Magnetic moments of Sr3ScVO6 (C2/c)

The starting structure is that of Sr3ScRhO6 (R-3c), with Rh replaced by V.

Method
VASP relaxed the atoms and the lattice in PBE+U, with PBE PAW potentials (O, Sc_sv, V_pv, Sr_sv), a 520 eV cutoff, Gaussian smearing of 0.05 eV, U = 3.25 eV on V d and 4×4×4 k-points along the computed cell's own vectors. r2SCAN was run once at that geometry, with no U, from the same starting spins. The spins are collinear and spin–orbit coupling is left out, so no moment has an orbital part. An atom's moment is the part within a sphere round it, so the atoms' moments needn't add up to the cell's. In a test, such moments on V to Ni lay typically 0.2 to 0.4 μB from measured ordered moments. In a test, a search of spin orders like the one below ended with antiparallel spins for three in four known antiferromagnets, and with parallel ones for seven in eight ferromagnets.

Computing times, on virtual CPUs of a shared Intel Xeon server
Method | k-points | Work | Runs | Total CPU time
PBE+U (VASP) | 4×4×4 | 1 cell of 22 atoms, relaxed | 12 | 16 h
r2SCAN (VASP) | 4×4×4 | 1 cell of 22 atoms, fixed geometry | 1 | 3.2 h
A total includes any relaxation, mostly from another method's geometry, and further runs for band edges, spin states, other properties or references, whose cells and meshes can differ.

The relaxed crystal lies within 0.1 Å of the higher symmetry R-3c. In a test of crystals so near a higher symmetry, about one in twenty had stopped over 1 meV per atom short of its minimum. The PBE+U formation energy is against the pure elements, each relaxed by the same method but with no U on V. It includes the fitted corrections of Wang et al. (2021) that the Materials Project uses: −0.687 eV for each O and −1.700 eV for each V. In a test on known compounds, such values lay typically 0.05 eV per atom from measured enthalpies, and over 0.18 in one case of ten. It doesn't show whether the crystal is stable against other compounds.

Structure
The crystal is monoclinic (C2/c). Its 22-atom cell in POSCAR format:
Sr3ScVO6
1.0
4.9456 2.831 3.6911
-4.9456 2.831 3.6911
0 -5.6694 3.6968
O Sc V Sr
12 2 2 6
Direct
0.7879 0.465 0.5984
0.5951 0.7852 0.4647
0.4648 0.5955 0.7885
0.0331 0.7102 0.9019
0.9026 0.0333 0.7118
0.7129 0.9029 0.0356
0.21 0.5332 0.4019
0.4028 0.213 0.5356
0.5331 0.4027 0.2118
0.9648 0.288 0.0984
0.285 0.0953 0.9647
0.0953 0.9649 0.2885
0.7504 0.7476 0.7502
0.2475 0.2506 0.2502
0.499 0.4991 0.5002
0.999 0.9991 0.0002
0.1111 0.3869 0.7502
0.7512 0.1114 0.385
0.3867 0.7469 0.1153
0.8868 0.6113 0.2502
0.2467 0.8869 0.6153
0.6112 0.2513 0.885

Spin moments in μB, in the same order of atoms:
PBE+U: 0.00 0.00 0.00 0.00 0.00 0.00 0.00 0.00 0.00 0.00 0.00 0.00 0.03 0.03 1.81 1.81 0.00 0.00 0.00 0.00 0.00 0.00
r2SCAN: 0.01 0.00 0.00 0.01 0.00 0.00 0.01 0.00 0.00 0.01 0.00 0.00 0.05 0.05 1.73 1.73 0.00 0.00 0.00 0.00 0.00 0.00

Results
Property | Method and value
Net spin moment of the 22-atom cell | PBE+U gives 4.00 μB, r2SCAN gives 4.00 μB
Formation energy | PBE+U gives −3.218 eV/atom
Volume | PBE+U gives 14.11 Å³ per atom

In PBE+U the state given has parallel spins, and a gap at the computed k-points. Its spins started with sizes of 3 μB on V. The crystal was first relaxed from a start with parallel spins, and one other pattern of signs was then tried at that geometry. The first state was taken further. The other had antiparallel spins that cancel, and lay 18 meV per atom of V above it. An order that wasn't tried may lie lower. While the symmetry was kept, the lowest of these states had partly filled d levels and no gap. So it was relaxed again with no symmetry, which lets the d orbitals fill otherwise. That lowered it by 46 meV per atom, and gave the structure and values here. The orders weren't compared again. Any distortions of under 0.02 Å were then averaged out. The crystal started in the space group R-3c and ended in C2/c. That change may belong to this one state at 0 K, and need not be seen in a sample.